Relaxed structures: NaMoO3

In NaMoO3, every O atom was replaced by C, N, S or Se. Each began in the structure of NaMoO3, and the atoms and the lattice relaxed within its symmetry.

NaMoO3 (Pm-3m), unstable to distortion according to a learned potential, relaxed in LDA (VASP):
{"group": "Pm-3m", "cell": {"a": 3.836}, "sites": [["Mo", "1a", 0, 0, 0], ["Na", "1b", 0.5, 0.5, 0.5], ["O", "3d", 0, 0, 0.5]]}

NaMoS3 (Pm-3m), unstable to distortion according to a learned potential, relaxed in LDA (VASP):
{"group": "Pm-3m", "cell": {"a": 4.659}, "sites": [["Mo", "1a", 0, 0, 0], ["Na", "1b", 0.5, 0.5, 0.5], ["S", "3d", 0, 0, 0.5]]}

NaMoC3 (Pm-3m), held on the lattice of NaMoO3, relaxed in LDA (VASP):
{"group": "Pm-3m", "cell": {"a": 3.836}, "sites": [["C", "3d", 0, 0, 0.5], ["Mo", "1a", 0, 0, 0], ["Na", "1b", 0.5, 0.5, 0.5]]}
